Relaxed structures: Hf2TaAlC3

One point defect at a time was put into Hf2TaAlC3: Al vacancy; C-on-Al antisite; Hf vacancy (site 2 of 2). The perfect cell has 28 atoms. Its lattice was held, and the atoms relaxed.

Hf2TaAlC3 (R3m), relaxed in r2SCAN:
{"group": "R3m", "cell": {"a": 3.19, "c": 30.639}, "sites": [["Al", "3a", 0, 0, 0.6276], ["C", "3a", 0, 0, 0.0836], ["C", "3a", 0, 0, 0.5071], ["C", "3a", 0, 0, 0.9905], ["Hf", "3a", 0, 0, 0.3722], ["Hf", "3a", 0, 0, 0.793], ["Ta", "3a", 0, 0, 0.211]]}

Hf2TaAlC3 (R3m), relaxed in PBEsol:
{"group": "R3m", "cell": {"a": 3.177, "c": 30.329}, "sites": [["Al", "3a", 0, 0, 0.3729], ["C", "3a", 0, 0, 0.0095], ["C", "3a", 0, 0, 0.4926], ["C", "3a", 0, 0, 0.9164], ["Hf", "3a", 0, 0, 0.2069], ["Hf", "3a", 0, 0, 0.6279], ["Ta", "3a", 0, 0, 0.7887]]}

A neutral Al vacancy in Hf2TaAlC3 (R3m), 28-atom cell, relaxed in r2SCAN:
{"group": "R3m", "cell": {"a": 6.38, "c": 30.639}, "sites": [["Al", "9b", 0.174, 0.348, 0.4614], ["C", "3a", 0, 0, 0.0099], ["C", "3a", 0, 0, 0.4886], ["C", "3a", 0, 0, 0.5831], ["C", "9b", 0.0016, 0.5008, 0.0072], ["C", "9b", 0.009, 0.5045, 0.4939], ["C", "9b", 0.1674, 0.3349, 0.9174], ["Hf", "3a", 0, 0, 0.2917], ["Hf", "3a", 0, 0, 0.8732], ["Hf", "9b", 0.0017, 0.5008, 0.2923], ["Hf", "9b", 0.0049, 0.5025, 0.8681], ["Ta", "3a", 0, 0, 0.7119], ["Ta", "9b", 0.1696, 0.3392, 0.0447]]}

A neutral Al vacancy in Hf2TaAlC3 (R3m), 28-atom cell, relaxed in PBEsol:
{"group": "R3m", "cell": {"a": 6.353, "c": 30.329}, "sites": [["Al", "9b", 0.0119, 0.5059, 0.3723], ["C", "3a", 0, 0, 0.011], ["C", "3a", 0, 0, 0.4904], ["C", "3a", 0, 0, 0.917], ["C", "9b", 0.0017, 0.5008, 0.9163], ["C", "9b", 0.1675, 0.3349, 0.8258], ["C", "9b", 0.1698, 0.3396, 0.3402], ["Hf", "3a", 0, 0, 0.2078], ["Hf", "3a", 0, 0, 0.6271], ["Hf", "9b", 0.1673, 0.3346, 0.5409], ["Hf", "9b", 0.1689, 0.3379, 0.965], ["Ta", "3a", 0, 0, 0.7882], ["Ta", "9b", 0.0038, 0.5019, 0.7881]]}

A neutral C-on-Al antisite in Hf2TaAlC3 (R3m), 28-atom cell, relaxed in r2SCAN:
{"group": "R3m", "cell": {"a": 6.38, "c": 30.639}, "sites": [["Al", "9b", 0.0113, 0.5057, 0.1258], ["C", "3a", 0, 0, 0.0088], ["C", "3a", 0, 0, 0.1511], ["C", "3a", 0, 0, 0.492], ["C", "3a", 0, 0, 0.5844], ["C", "9b", 0.0008, 0.5004, 0.0065], ["C", "9b", 0.0044, 0.5022, 0.5823], ["C", "9b", 0.1912, 0.3824, 0.818], ["Hf", "3a", 0, 0, 0.2929], ["Hf", "3a", 0, 0, 0.874], ["Hf", "9b", 0.0002, 0.5001, 0.2931], ["Hf", "9b", 0.167, 0.334, 0.2066], ["Ta", "3a", 0, 0, 0.711], ["Ta", "9b", 0.1694, 0.3387, 0.0431]]}

A neutral C-on-Al antisite in Hf2TaAlC3 (R3m), 28-atom cell, relaxed in PBEsol:
{"group": "R3m", "cell": {"a": 6.353, "c": 30.329}, "sites": [["Al", "9b", 0.1723, 0.3445, 0.708], ["C", "3a", 0, 0, 0.0076], ["C", "3a", 0, 0, 0.3495], ["C", "3a", 0, 0, 0.4911], ["C", "3a", 0, 0, 0.9157], ["C", "9b", 0.0511, 0.5256, 0.0156], ["C", "9b", 0.1669, 0.3339, 0.8264], ["C", "9b", 0.1689, 0.3378, 0.2511], ["Hf", "3a", 0, 0, 0.2069], ["Hf", "3a", 0, 0, 0.627], ["Hf", "9b", 0.0002, 0.5001, 0.2069], ["Hf", "9b", 0.0008, 0.5004, 0.6267], ["Ta", "3a", 0, 0, 0.7888], ["Ta", "9b", 0.0045, 0.5022, 0.7898]]}

A neutral Hf vacancy (site 2 of 2) in Hf2TaAlC3 (R3m), 28-atom cell, relaxed in r2SCAN:
{"group": "R3m", "cell": {"a": 6.38, "c": 30.639}, "sites": [["Al", "3a", 0, 0, 0.1269], ["Al", "9b", 0.0111, 0.5056, 0.1286], ["C", "3a", 0, 0, 0.0065], ["C", "3a", 0, 0, 0.4935], ["C", "3a", 0, 0, 0.5851], ["C", "9b", 0.0107, 0.5053, 0.5813], ["C", "9b", 0.1675, 0.3351, 0.8221], ["C", "9b", 0.1717, 0.3435, 0.3439], ["Hf", "3a", 0, 0, 0.8694], ["Hf", "9b", 0.004, 0.502, 0.8743], ["Hf", "9b", 0.1688, 0.3376, 0.625], ["Ta", "3a", 0, 0, 0.7121], ["Ta", "9b", 0.17, 0.34, 0.0425]]}

A neutral Hf vacancy (site 2 of 2) in Hf2TaAlC3 (R3m), 28-atom cell, relaxed in PBEsol:
{"group": "R3m", "cell": {"a": 6.353, "c": 30.329}, "sites": [["Al", "3a", 0, 0, 0.8735], ["Al", "9b", 0.1718, 0.3436, 0.2053], ["C", "3a", 0, 0, 0.4152], ["C", "3a", 0, 0, 0.5067], ["C", "3a", 0, 0, 0.9933], ["C", "9b", 0.0014, 0.5007, 0.5109], ["C", "9b", 0.0088, 0.5044, 0.9897], ["C", "9b", 0.1711, 0.3422, 0.7517], ["Hf", "3a", 0, 0, 0.1306], ["Hf", "9b", 0.0038, 0.5019, 0.708], ["Hf", "9b", 0.1684, 0.3369, 0.4593], ["Ta", "3a", 0, 0, 0.2876], ["Ta", "9b", 0.0058, 0.5029, 0.2905]]}
